Crystal record: CaPd6In6 (Immm)

The starting structure is a calculated one from the Alexandria database (agm006093432).

Method
We optimised the atoms and lattice with plane-wave r2SCAN in our DFT code, keeping the symmetry. For comparison we relaxed it with PBEsol (our DFT code), the machine-learned potential PET-MAD-S 1.6 and the hybrid HSE06 (our DFT code).

Computing times, on virtual CPUs of a shared Intel Xeon server
Method | k-points | One run
r2SCAN (our DFT code) | 6×6×6 | 2.3 min on 2 CPUs
r2SCAN (VASP) | 6×6×6 | not given
PBEsol (our DFT code) | 6×6×6 | 1.9 min on 1 CPU
r2SCAN+SOC (our DFT code) | 6×6×6 | 2.6 min on 4 CPUs
SCAN+rVV10 (VASP) | 6×6×6 | not given
HSE06 (our DFT code) | 6×6×6 | 98 s on 12 CPUs
HSE12s (our DFT code) | 6×6×6 | 3.1 min on 12 CPUs
PET-MAD-S 1.6 | n/a | under 1 s on 1 CPU
One run is the wall time to compute the 13-atom cell from scratch, at fixed geometry with those k-points, plus any analysis of its bands, orbitals and charges, which differs between methods.

HSE06 tends to make a metal's bands too wide and its moments too large, so a GGA is often nearer to measurement. The density of states is a broadened average over interpolated bands, and can be 20% or more from the value at the Fermi level itself.

Properties
Property | r2SCAN | PBEsol | PET-MAD-S 1.6 | HSE06
Formation energy (eV/atom) | −0.593 | −0.564 | −0.589 | −0.690
Bulk modulus (GPa) | n/a | 116 | 92 | n/a
Density of states within 0.4 eV of E_F (states/eV per atom) | 0.48 | 0.49 | n/a | 0.43
Shear modulus (GPa) | n/a | 41 | 41 | n/a

Stability
At 0 K, PBEsol finds no imaginary vibration at the zone centre.

Structure
Orthorhombic, Immm (No. 71), with a = 5.610 Å, b = 9.095 Å, c = 9.742 Å
Ca 2a (0, 0, 0)
Pd 4h (1/2, 0.241, 0), 8k (1/4, 1/4, 1/4)
In 4g (0, 0.337, 0), 4i (0, 0, 0.341), 4j (1/2, 0, 0.176)